Crystal record: Pt4GeSe5 (R-3m)

This crystal was derived from Sn4GeTe5 (R-3m) by replacing Sn by Pt, then replacing Te by Se.

The DFT code relaxed the cell in r2SCAN, with the DFT code's soft PAW datasets, plane waves to 500 eV, Gaussian smearing of 0.1 eV. A copy was also relaxed with PBEsol and the machine-learned potential PET-OMat-S.

Computing times, on virtual CPUs of a shared AMD EPYC server
Method | k-points | One run
r2SCAN | 11×11×11 | 2.4 min on 2 CPUs
PBEsol | 11×11×11 | 2.7 min on 1 CPU
r2SCAN+SOC | 11×11×11 | 2.6 min on 6 CPUs
HSE06 | 10×10×10 | 2.4 min on 16 CPUs
PET-OMat-S | n/a | under 1 s on 1 CPU
One run is the wall time to compute the 10-atom cell from scratch, at fixed geometry with those k-points, plus any analysis of its bands, orbitals and charges, which differs between methods.

A machine-learned potential finds that this structure, once disturbed, distorts and gains at least 162 meV per atom. The density of states is a broadened average over interpolated bands, and can be 20% or more from the value at the Fermi level itself.

data_Pt4GeSe5
_symmetry_space_group_name_H-M 'R-3m'
_symmetry_Int_Tables_number 166
_cell_length_a 3.77
_cell_length_b 3.77
_cell_length_c 45.308
_cell_angle_alpha 90
_cell_angle_beta 90
_cell_angle_gamma 120
loop_
_atom_site_label
_atom_site_fract_x
_atom_site_fract_y
_atom_site_fract_z
Ge1 0 0 0
Pt1 0 0 0.199
Pt2 0 0 0.4014
Se1 0 0 0.5
Se2 0 0 0.1013
Se3 0 0 0.2964

Method | Formation energy (eV/atom) | Volume per atom (Å³) | Bulk modulus (GPa) | Density of states at E_F (states/eV per atom)
r2SCAN | −0.068 | 18.59 | n/a | 0.43
PBEsol | −0.079 | 18.18 | n/a | 0.44
PET-OMat-S | −0.045 | 19.07 | 107 | n/a

It has no band gap in r2SCAN, and the states at the Fermi level are mainly Pt d and Se p. It has none in HSE06 either. With 14×14×14 k-points in place of 11×11×11, r2SCAN gives a density of states at E_F of 0.48 states/eV per atom.

At 0 K, PET-OMat-S finds it unstable, with imaginary vibration at the zone centre (down to 51i cm⁻¹).